Relaxed structures: MgHf2Ni2

Films of MgHf2Ni2 with (100) faces were cut to different thicknesses. Each has the bulk's composition, and bare surfaces. Indices refer to the conventional cell of the ordered crystal (P4/mbm). The in-plane lattice was held at the bulk's, and all atoms relaxed.

MgHf2Ni2 (P4/mbm), relaxed in PBEsol:
{"group": "P4/mbm", "cell": {"a": 7.197, "c": 3.161}, "sites": [["Hf", "4h", 0.1649, 0.6649, 0.5], ["Mg", "2a", 0, 0, 0], ["Ni", "4g", 0.1263, 0.3737, 0]]}

MgHf2Ni2 (P4/mbm), relaxed in r2SCAN+rVV10:
{"group": "P4/mbm", "cell": {"a": 7.225, "c": 3.16}, "sites": [["Hf", "4h", 0.1646, 0.6646, 0.5], ["Mg", "2a", 0, 0, 0], ["Ni", "4g", 0.1267, 0.3733, 0]]}

The (100) surface of MgHf2Ni2 (P4/mbm), 3.6 Å film, relaxed in r2SCAN:
5
Lattice="7.2489 0 0 0 3.1714 0 0 0 15.3732" pbc="T T F"
Hf 6.309 1.586 6.533
Ni 1.103 0 6.958
Mg 3.624 0 7.687
Ni 6.146 0 8.415
Hf 0.94 1.586 8.84

The (100) surface of MgHf2Ni2 (P4/mbm), 3.6 Å film, relaxed in PBEsol:
5
Lattice="7.1972 0 0 0 3.1614 0 0 0 15.3732" pbc="T T F"
Hf 6.244 1.581 6.556
Ni 1.089 0 6.935
Mg 3.599 0 7.687
Ni 6.108 0 8.438
Hf 0.953 1.581 8.818

The (100) surface of MgHf2Ni2 (P4/mbm), 3.6 Å film, relaxed in r2SCAN+rVV10:
5
Lattice="7.2252 0 0 0 3.1603 0 0 0 15.3732" pbc="T T F"
Hf 6.289 1.58 6.528
Ni 1.099 0 6.959
Mg 3.613 0 7.687
Ni 6.126 0 8.415
Hf 0.936 1.58 8.845

The (100) surface of MgHf2Ni2 (P4/mbm), 7.2 Å film, relaxed in r2SCAN:
10
Lattice="7.2489 0 0 0 3.1714 0 0 0 18.9722" pbc="T T F"
Hf 6.223 1.586 6.637
Ni 0.92 0 6.888
Mg 3.515 0 7.501
Ni 6.302 0 8.584
Hf 1.163 1.586 8.984
Hf 4.787 1.586 9.988
Ni 2.678 0 10.388
Mg 7.139 0 11.471
Ni 4.544 0 12.084
Hf 2.598 1.586 12.335

The (100) surface of MgHf2Ni2 (P4/mbm), 7.2 Å film, relaxed in PBEsol:
10
Lattice="7.1972 0 0 0 3.1614 0 0 0 18.9722" pbc="T T F"
Hf 6.173 1.581 6.647
Ni 0.915 0 6.9
Mg 3.495 0 7.52
Ni 6.256 0 8.583
Hf 1.155 1.581 8.983
Hf 4.753 1.581 9.989
Ni 2.658 0 10.389
Mg 7.093 0 11.452
Ni 4.514 0 12.072
Hf 2.574 1.581 12.326

The (100) surface of MgHf2Ni2 (P4/mbm), 7.2 Å film, relaxed in r2SCAN+rVV10:
10
Lattice="7.2252 0 0 0 3.1603 0 0 0 18.9722" pbc="T T F"
Hf 6.201 1.58 6.635
Ni 0.92 0 6.892
Mg 3.505 0 7.499
Ni 6.28 0 8.584
Hf 1.157 1.58 8.987
Hf 4.77 1.58 9.985
Ni 2.668 0 10.388
Mg 7.117 0 11.473
Ni 4.532 0 12.08
Hf 2.589 1.58 12.337

The (100) surface of MgHf2Ni2 (P4/mbm), 10.8 Å film, relaxed in r2SCAN:
15
Lattice="7.2489 0 0 0 3.1714 0 0 0 22.5711" pbc="T T F"
Hf 6.307 1.586 6.622
Ni 0.996 0 6.88
Mg 3.609 0 7.568
Ni 6.322 0 8.552
Hf 1.218 1.586 8.964
Hf 4.83 1.586 10.11
Ni 2.73 0 10.368
Mg 0 0 11.286
Ni 4.519 0 12.204
Hf 2.419 1.586 12.461
Hf 6.031 1.586 13.607
Ni 0.927 0 14.019
Mg 3.64 0 15.003
Ni 6.253 0 15.691
Hf 0.942 1.586 15.949

The (100) surface of MgHf2Ni2 (P4/mbm), 10.8 Å film, relaxed in PBEsol:
15
Lattice="7.1972 0 0 0 3.1614 0 0 0 22.5711" pbc="T T F"
Hf 6.254 1.581 6.648
Ni 0.989 0 6.905
Mg 3.586 0 7.584
Ni 6.281 0 8.571
Hf 1.217 1.581 8.976
Hf 4.792 1.581 10.105
Ni 2.71 0 10.38
Mg 0 0 11.286
Ni 4.487 0 12.191
Hf 2.405 1.581 12.466
Hf 5.98 1.581 13.595
Ni 0.916 0 14
Mg 3.611 0 14.987
Ni 6.209 0 15.666
Hf 0.944 1.581 15.923

The (100) surface of MgHf2Ni2 (P4/mbm), 10.8 Å film, relaxed in r2SCAN+rVV10:
15
Lattice="7.2252 0 0 0 3.1603 0 0 0 22.5711" pbc="T T F"
Hf 6.285 1.58 6.625
Ni 0.996 0 6.888
Mg 3.598 0 7.569
Ni 6.302 0 8.559
Hf 1.214 1.58 8.971
Hf 4.815 1.58 10.108
Ni 2.72 0 10.371
Mg 0 0 11.286
Ni 4.505 0 12.2
Hf 2.41 1.58 12.463
Hf 6.011 1.58 13.6
Ni 0.923 0 14.012
Mg 3.627 0 15.003
Ni 6.229 0 15.683
Hf 0.941 1.58 15.946

The (100) surface of MgHf2Ni2 (P4/mbm), 14.4 Å film, relaxed in r2SCAN:
20
Lattice="7.2489 0 0 0 3.1714 0 0 0 26.1701" pbc="T T F"
Hf 6.267 1.586 6.608
Ni 0.96 0 6.849
Mg 3.567 0 7.532
Ni 6.296 0 8.541
Hf 1.188 1.586 8.938
Hf 4.778 1.586 10.068
Ni 2.697 0 10.341
Mg 7.203 0 11.304
Ni 4.518 0 12.173
Hf 2.396 1.586 12.459
Hf 6.02 1.586 13.712
Ni 0.893 0 13.997
Mg 3.579 0 14.866
Ni 6.322 0 15.829
Hf 1.153 1.586 16.102
Hf 4.812 1.586 17.233
Ni 2.671 0 17.629
Mg 7.191 0 18.638
Ni 4.585 0 19.321
Hf 2.643 1.586 19.562

The (100) surface of MgHf2Ni2 (P4/mbm), 14.4 Å film, relaxed in PBEsol:
20
Lattice="7.1972 0 0 0 3.1614 0 0 0 26.1701" pbc="T T F"
Hf 6.213 1.581 6.649
Ni 0.952 0 6.887
Mg 3.546 0 7.563
Ni 6.256 0 8.573
Hf 1.187 1.581 8.962
Hf 4.742 1.581 10.082
Ni 2.679 0 10.366
Mg 7.152 0 11.31
Ni 4.482 0 12.177
Hf 2.375 1.581 12.472
Hf 5.974 1.581 13.698
Ni 0.883 0 13.993
Mg 3.554 0 14.86
Ni 6.277 0 15.804
Hf 1.144 1.581 16.089
Hf 4.785 1.581 17.208
Ni 2.658 0 17.598
Mg 7.144 0 18.607
Ni 4.551 0 19.283
Hf 2.615 1.581 19.521

The (100) surface of MgHf2Ni2 (P4/mbm), 14.4 Å film, relaxed in r2SCAN+rVV10:
20
Lattice="7.2252 0 0 0 3.1603 0 0 0 26.1701" pbc="T T F"
Hf 6.245 1.58 6.617
Ni 0.96 0 6.865
Mg 3.557 0 7.541
Ni 6.275 0 8.553
Hf 1.183 1.58 8.952
Hf 4.765 1.58 10.075
Ni 2.688 0 10.35
Mg 7.179 0 11.309
Ni 4.502 0 12.176
Hf 2.385 1.58 12.463
Hf 5.997 1.58 13.707
Ni 0.89 0 13.994
Mg 3.566 0 14.861
Ni 6.301 0 15.82
Hf 1.152 1.58 16.096
Hf 4.796 1.58 17.218
Ni 2.662 0 17.617
Mg 7.17 0 18.629
Ni 4.572 0 19.306
Hf 2.633 1.58 19.553
